Relaxed structures: Si5P6O25

One point defect at a time was put into Si5P6O25: O vacancy (site 3 of 5); Si vacancy (site 3 of 3). The perfect cell has 36 atoms. Its lattice was held, and the atoms relaxed.

A neutral O vacancy (site 3 of 5) in Si5P6O25 (R-3), 36-atom cell, relaxed in PBE (Quantum ESPRESSO):
{"group": "R-3", "cell": {"a": 7.981, "c": 24.376}, "sites": [["O", "18f", 0.0255, 0.1978, 0.9594], ["O", "18f", 0.0312, 0.8301, 0.4214], ["O", "18f", 0.0793, 0.8681, 0.1411], ["O", "18f", 0.086, 0.8775, 0.7746], ["P", "18f", 0.0124, 0.2844, 0.9051], ["Si", "3a", 0, 0, 0], ["Si", "6c", 0, 0, 0.1835], ["Si", "6c", 0, 0, 0.4498]]}

A neutral Si vacancy (site 3 of 3) in Si5P6O25 (R-3), 36-atom cell, spin-polarized, relaxed in PBE (Quantum ESPRESSO):
{"group": "R3", "cell": {"a": 7.981, "c": 24.376}, "sites": [["O", "3a", 0, 0, 0.51], ["O", "9b", 0.0228, 0.8242, 0.4146], ["O", "9b", 0.0547, 0.205, 0.9583], ["O", "9b", 0.0784, 0.8679, 0.1382], ["O", "9b", 0.0814, 0.8755, 0.7749], ["O", "9b", 0.146, 0.4748, 0.2562], ["O", "9b", 0.1768, 0.7156, 0.7063], ["O", "9b", 0.2011, 0.4581, 0.5259], ["O", "9b", 0.2058, 0.0788, 0.2221], ["P", "9b", 0.0136, 0.2845, 0.9053], ["P", "9b", 0.0625, 0.6818, 0.7594], ["Si", "3a", 0, 0, 0.0004], ["Si", "3a", 0, 0, 0.1801], ["Si", "3a", 0, 0, 0.443], ["Si", "3a", 0, 0, 0.8166]]}
